Orthorhombic Ca2NiPdIn4 from first principles

This crystal was derived from CaNiIn2 (Cmcm) by replacing 50% of the Ni by Au in an ordered pattern, then replacing Au by Pd.

How was it computed?
Structure relaxed by r2SCAN in our DFT code. Relaxed separately: PBEsol (our DFT code) and the machine-learned potential MACE-MPA-0.

Computing times, on virtual CPUs of a shared AMD EPYC server
Method | k-points | One run
r2SCAN (our DFT code) | 9×9×5 | 2.1 min on 1 CPU
PBEsol (our DFT code) | 9×9×5 | 73 s on 1 CPU
v2-sregTM (VASP) | 9×9×5 | not given
r2SCAN (our DFT code, second run) | 9×9×5 | 1.7 min on 1 CPU
MACE-MPA-0 | n/a | under 1 s on 1 CPU
One run is the wall time to compute the 8-atom cell from scratch, at fixed geometry with those k-points, plus any analysis of its bands, orbitals and charges, which differs between methods.

The properties listed below are for a state with no moment on Ni. The density of states is a broadened average over interpolated bands, and can be 20% or more from the value at the Fermi level itself.

Where are the atoms?
data_Ca2NiPdIn4
_symmetry_space_group_name_H-M 'Amm2'
_symmetry_Int_Tables_number 38
_cell_length_a 7.706
_cell_length_b 4.382
_cell_length_c 10.442
_cell_angle_alpha 90
_cell_angle_beta 90
_cell_angle_gamma 90
loop_
_atom_site_label
_atom_site_fract_x
_atom_site_fract_y
_atom_site_fract_z
Ca1 0.5 0 0.0636
Ca2 0 0 0.9386
Pd1 0.5 0 0.7825
Ni1 0 0 0.2178
In1 0.2942 0 0.3505
In2 0.1901 0 0.6483

What does the calculation predict?
Property | r2SCAN | PBEsol | MACE-MPA-0
Formation energy (eV/atom) | −0.578 | −0.531 | −0.505
Volume per atom (Å³) | 22.04 | 21.45 | 22.62
Bulk modulus (GPa) | n/a | 67 | 52
Density of states at E_F (states/eV per atom) | 0.39 | 0.42 | n/a
Shear modulus (GPa) | n/a | 33 | 27
Debye temperature from elasticity (K) | n/a | 262 | 240
Highest phonon at Γ (cm⁻¹) | 192 | 195 | 165

It has no band gap in r2SCAN.

What is known of its stability?
At 0 K, r2SCAN finds no imaginary vibration at the zone centre.